Crystal record: Ba4MnO5 (I4/m)

The starting structure is that of Eu4CaO5 (I4/m), with Ca replaced by Mn, and Eu replaced by Ba.

VASP relaxed the atoms and the lattice in PBE+U, with PBE PAW potentials (O, Mn_pv, Ba_sv_GW), a 520 eV cutoff, Gaussian smearing of 0.05 eV, U = 3.9 eV on Mn d and 4×4×3 k-points along the computed cell's own vectors. r2SCAN was run once at that geometry, with no U, from the same starting spins. The spins are collinear and spin–orbit coupling is left out, so no moment has an orbital part. An atom's moment is the part within a sphere round it, so the atoms' moments needn't add up to the cell's. In a test, such moments on V to Ni lay typically 0.2 to 0.4 μB from measured ordered moments. In a test, a search of spin orders like the one below ended with antiparallel spins for three in four known antiferromagnets, and with parallel ones for seven in eight ferromagnets.

Computing times, on virtual CPUs of a shared Intel Xeon server
Method | k-points | Work | Runs | Total CPU time
PBE+U (VASP) | 4×4×3 | 1 cell of 20 atoms, relaxed | 7 | 8.5 h
r2SCAN (VASP) | 4×4×3 | 1 cell of 20 atoms, fixed geometry | 1 | 1.9 h
A total includes any relaxation, mostly from another method's geometry, and further runs for band edges, spin states, other properties or references, whose cells and meshes can differ.

A machine-learned potential finds that the relaxed structure, once disturbed, distorts and gains about 46 meV per atom or more. The PBE+U formation energy is against the pure elements, each relaxed by the same method but with no U on Mn. It includes the fitted corrections of Wang et al. (2021) that the Materials Project uses: −0.687 eV for each O and −1.668 eV for each Mn. In a test on known compounds, such values lay typically 0.05 eV per atom from measured enthalpies, and over 0.18 in one case of ten. It doesn't show whether the crystal is stable against other compounds.

The crystal is tetragonal (I4/m). Its 20-atom cell in extended XYZ format, in Å:
20
Lattice="4.2165 4.2165 -2.7377 -4.2165 4.2165 2.7377 8.4331 0 5.4754" pbc="T T T"
O 4.217 4.217 0
O 0.744 6.201 0
O -1.984 4.96 2.738
O 1.984 3.473 2.738
O 3.473 6.449 2.738
O 4.217 4.217 5.475
O 4.96 1.984 2.738
O 6.449 4.96 2.738
O 10.418 3.473 2.738
O 7.689 2.232 5.475
Mn 0 0 0
Mn 4.217 4.217 2.738
Ba 0.887 5.963 2.738
Ba 2.47 0.887 2.738
Ba 1.746 3.33 0
Ba 3.33 6.687 0
Ba 5.103 1.746 5.475
Ba 6.687 5.103 5.475
Ba 5.963 7.546 2.738
Ba 7.546 2.47 2.738

Spin moments in μB, in the same order of atoms:
PBE+U: 0.00 0.02 0.02 −0.02 −0.02 0.00 −0.02 −0.02 0.02 0.02 4.62 −4.62 0.00 0.00 0.00 0.00 0.00 0.00 0.00 0.00
r2SCAN: 0.00 0.03 0.03 −0.03 −0.03 0.00 −0.03 −0.03 0.03 0.03 4.54 −4.54 0.00 0.00 0.00 0.00 0.00 0.00 0.00 0.00

Net spin moment of the 20-atom cell: PBE+U gives 0.00 μB, r2SCAN gives 0.00 μB
Formation energy: PBE+U gives −2.601 eV/atom
Volume: PBE+U gives 19.47 Å³ per atom

In PBE+U the state given has antiparallel spins that cancel, and a gap at the computed k-points. Its spins started with sizes of 5 μB on Mn. The cell was doubled to hold this order. The crystal was first relaxed from a start with parallel spins, and two other patterns of signs were then tried at that geometry. The lower lay 3 meV per atom of Mn below the first state, so it was relaxed in its turn and is the one given. The first had parallel spins, with a net moment of 10.00 μB for this cell. So small a difference leaves the true order open. The relaxation kept the symmetry of the atoms and their starting spins. Any distortions of under 0.02 Å were then averaged out.